Relaxed structures: NbO2

One point defect at a time was put into NbO2: O vacancy (site 2 of 2); Nb vacancy; O interstitial. The perfect cell has 24 atoms. Its lattice was held, and the atoms relaxed.

A neutral O vacancy (site 2 of 2) in NbO2 (I41/a), 24-atom cell, relaxed in PBEsol (VASP):
23
Lattice="0 0 -5.99 4.8 -4.8 -2.995 -4.8 -4.8 -2.995" pbc="T T T"
O -1.061 -8.342 -11.094
Nb 0.064 -7.232 -9.866
O -1.262 -5.809 -9.523
Nb 2.344 -4.959 -8.408
O -1.01 -8.165 -8.301
Nb -2.365 -4.68 -8.271
O 0.987 -6.297 -8.156
O -1.437 -5.715 -6.799
O 1.422 -3.863 -6.849
O 3.333 -5.835 -6.661
O -3.288 -3.772 -6.663
Nb 0.173 -2.434 -6.678
Nb -0.13 -7.192 -6.583
O 1.002 -6.104 -5.365
O -0.993 -3.463 -5.423
O 1.033 -1.25 -5.307
Nb 2.413 -4.714 -5.104
Nb -2.358 -4.815 -5.014
O 3.453 -5.913 -3.903
Nb -0.098 -2.349 -3.878
O -3.529 -3.753 -3.812
O 1.254 -3.791 -3.61
O 1.042 -1.417 -2.306

A neutral Nb vacancy in NbO2 (I41/a), 24-atom cell, relaxed in PBEsol (VASP):
23
Lattice="0 0 -5.99 4.8 -4.8 -2.995 -4.8 -4.8 -2.995" pbc="T T T"
Nb 0.005 -7.202 -9.921
O -0.911 -8.161 -8.283
O 0.921 -6.243 -8.283
Nb 2.08 -4.69 -8.26
Nb -2.286 -4.629 -8.292
O -1.019 -3.378 -7.984
O 3.227 -5.624 -6.889
O -1.433 -5.833 -6.836
O -3.426 -3.839 -6.696
O 1.435 -3.819 -6.675
Nb 0.005 -7.202 -6.63
Nb 0.005 -2.402 -6.323
O -1.075 -8.241 -5.291
O 1.086 -6.164 -5.291
Nb -2.503 -4.976 -5.297
Nb 2.73 -4.914 -5.265
O -1.01 -3.491 -5.272
O 1.021 -1.313 -5.271
O 1.583 -3.98 -3.894
O -3.357 -3.772 -3.841
O -1.364 -5.766 -3.7
O 3.375 -5.785 -3.68
O 1.03 -1.426 -1.993

A neutral O interstitial in NbO2 (I41/a), 24-atom cell, spin-polarized, relaxed in PBEsol (VASP):
25
Lattice="0 0 -5.99 4.8 -4.8 -2.995 -4.8 -4.8 -2.995" pbc="T T T"
O -1.029 -8.223 -11.093
Nb -0.372 -6.818 -9.759
O -2.385 -6.344 -9.622
Nb 2.368 -4.909 -8.309
O -0.944 -8.124 -8.22
O 0.911 -6.24 -8.207
Nb -2.508 -4.694 -8.132
O -0.992 -3.155 -7.944
O -1.439 -5.782 -6.897
O 3.245 -5.876 -6.688
O 1.413 -3.95 -6.689
O -3.363 -3.819 -6.672
Nb 0.419 -2.255 -6.678
Nb -0.069 -7.146 -6.544
O -0.938 -3.26 -5.431
Nb -2.322 -4.874 -5.193
O 1.023 -6.173 -5.149
Nb 2.511 -4.771 -5.072
O 0.759 -1.377 -4.974
O 3.586 -5.74 -3.682
O -3.381 -3.802 -3.736
O 1.462 -3.686 -3.703
Nb -0.283 -2.67 -3.686
O -0.882 -4.766 -3.637
O 0.856 -1.427 -2.413
